ZnGeSn2N4 (I-4)

This crystal was derived from MgGeSi2N4 (I-4; itself made from MgSiN2 by substitution) by replacing Mg by Zn, then replacing Si by Sn.

How was it computed?
The geometry is from PBEsol (Quantum ESPRESSO, 60 Ry cutoff) under symmetry constraints. Values from the machine-learned potential SevenNet-l3i5 follow a separate relaxation.

Computing times, on virtual CPUs of a shared server
Method | k-points | One run
PBEsol (Quantum ESPRESSO) | 12×12×12 | 4.2 min on 16 CPUs
MS2 (VASP) | 12×12×12 | not given
SevenNet-l3i5 | n/a | under 1 s on 1 CPU
One run is the wall time to compute the 8-atom cell from scratch, at fixed geometry with those k-points, plus any analysis of its bands, orbitals and charges, which differs between methods.

A machine-learned potential finds that this structure, once disturbed, distorts and gains at least 9 meV per atom. The density of states is a broadened average over interpolated bands, and can be 20% or more from the value at the Fermi level itself.

Where are the atoms?
data_ZnGeSn2N4
_symmetry_space_group_name_H-M 'I-4'
_symmetry_Int_Tables_number 82
_cell_length_a 4.957
_cell_length_b 4.957
_cell_length_c 9.122
_cell_angle_alpha 90
_cell_angle_beta 90
_cell_angle_gamma 90
loop_
_atom_site_label
_atom_site_fract_x
_atom_site_fract_y
_atom_site_fract_z
N1 0.2143 0.2892 0.3767
Zn1 0 0 0
Sn1 0.5 0 0.25
Sn2 0 0 0.5
Ge1 0 0.5 0.25

What does the calculation predict?
Formation energy (eV/atom): PBEsol gives 0.112, SevenNet-l3i5 gives 0.164
Volume per atom (Å³): PBEsol gives 14.01, SevenNet-l3i5 gives 14.44
Density of states at E_F (states/eV per atom): PBEsol gives 0.16
Highest phonon at Γ (cm⁻¹): SevenNet-l3i5 gives 546

It has no band gap in PBEsol.

What is known of its stability?
At 0 K, local-orbital PBEsol in the program CP2K finds no imaginary vibration at the zone centre, though SevenNet-l3i5 finds almost no stiffness against one strain. In PBEsol it is unstable against its elements.